Relaxed structures: SnSi4C5

In SnSi4C5, one C atom in 20 (site 3 of 5) was replaced by B, N or P. All runs used one cell of 40 atoms, in which the atoms and the lattice relaxed.

SnSi4C5 (P3m1), relaxed in LDA (VASP):
{"group": "P3m1", "cell": {"a": 3.16, "c": 12.996}, "sites": [["C", "1a", 0, 0, 0.0417], ["C", "1a", 0, 0, 0.4704], ["C", "1b", "1/3", "2/3", 0.2326], ["C", "1b", "1/3", "2/3", 0.8502], ["C", "1c", "2/3", "1/3", 0.6585], ["Si", "1a", 0, 0, 0.1869], ["Si", "1a", 0, 0, 0.6117], ["Si", "1b", "1/3", "2/3", 0.9948], ["Si", "1c", "2/3", "1/3", 0.8031], ["Sn", "1b", "1/3", "2/3", 0.4001]]}

B substituting for C (site 3 of 5) in SnSi4C5 (P3m1), 1 in 20, relaxed in LDA (VASP):
{"group": "P3m1", "cell": {"a": 6.331, "c": 13.081}, "sites": [["B", "1a", 0, 0, 0.1495], ["C", "1a", 0, 0, 0.7669], ["C", "1b", "1/3", "2/3", 0.531], ["C", "1b", "1/3", "2/3", 0.958], ["C", "1c", "2/3", "1/3", 0.3412], ["C", "3d", 0.0001, 0.5001, 0.1498], ["C", "3d", 0.0003, 0.5001, 0.7666], ["C", "3d", 0.1684, 0.3368, 0.3435], ["C", "3d", 0.3337, 0.1668, 0.5291], ["C", "3d", 0.3359, 0.168, 0.9561], ["Si", "1a", 0, 0, 0.0025], ["Si", "1b", "1/3", "2/3", 0.3903], ["Si", "1b", "1/3", "2/3", 0.8134], ["Si", "1c", "2/3", "1/3", 0.1962], ["Si", "3d", 0.169, 0.3381, 0.1982], ["Si", "3d", 0.3333, 0.1667, 0.3875], ["Si", "3d", 0.3346, 0.1673, 0.8129], ["Si", "3d", 0.5003, 0.0006, 0.0052], ["Sn", "1a", 0, 0, 0.6007], ["Sn", "3d", 0.5002, 0.0004, 0.6012]]}

N substituting for C (site 3 of 5) in SnSi4C5 (P3m1), 1 in 20, relaxed in LDA (VASP):
{"group": "P3m1", "cell": {"a": 6.316, "c": 12.953}, "sites": [["C", "1a", 0, 0, 0.7677], ["C", "1b", "1/3", "2/3", 0.5276], ["C", "1b", "1/3", "2/3", 0.9591], ["C", "1c", "2/3", "1/3", 0.3411], ["C", "3d", 0.1653, 0.3306, 0.3405], ["C", "3d", 0.3316, 0.1658, 0.9601], ["C", "3d", 0.3334, 0.1667, 0.5292], ["C", "3d", 0.5001, 0.0002, 0.7683], ["C", "3d", 0.5005, 0.0009, 0.1496], ["N", "1a", 0, 0, 0.1491], ["Si", "1a", 0, 0, 0.0055], ["Si", "1b", "1/3", "2/3", 0.3854], ["Si", "1b", "1/3", "2/3", 0.8137], ["Si", "1c", "2/3", "1/3", 0.1964], ["Si", "3d", 0.1711, 0.3423, 0.1974], ["Si", "3d", 0.3324, 0.1662, 0.8137], ["Si", "3d", 0.3334, 0.1667, 0.3879], ["Si", "3d", 0.5001, 0.0002, 0.0054], ["Sn", "1a", 0, 0, 0.5995], ["Sn", "3d", 0.0005, 0.5002, 0.5996]]}

P substituting for C (site 3 of 5) in SnSi4C5 (P3m1), 1 in 20, relaxed in LDA (VASP):
{"group": "P3m1", "cell": {"a": 6.385, "c": 13.089}, "sites": [["C", "1a", 0, 0, 0.7667], ["C", "1b", "1/3", "2/3", 0.5334], ["C", "1b", "1/3", "2/3", 0.9579], ["C", "1c", "2/3", "1/3", 0.3414], ["C", "3d", 0.0005, 0.5002, 0.7661], ["C", "3d", 0.1685, 0.337, 0.3462], ["C", "3d", 0.334, 0.167, 0.5299], ["C", "3d", 0.3372, 0.1686, 0.9548], ["C", "3d", 0.5013, 0.0026, 0.1493], ["P", "1a", 0, 0, 0.152], ["Si", "1a", 0, 0, 0.9866], ["Si", "1b", "1/3", "2/3", 0.3936], ["Si", "1b", "1/3", "2/3", 0.8122], ["Si", "1c", "2/3", "1/3", 0.1969], ["Si", "3d", 0, 0.5, 0.0045], ["Si", "3d", 0.1876, 0.3752, 0.2045], ["Si", "3d", 0.3338, 0.1669, 0.3891], ["Si", "3d", 0.3363, 0.1681, 0.8102], ["Sn", "1a", 0, 0, 0.5981], ["Sn", "3d", 0.5005, 0.0011, 0.5994]]}
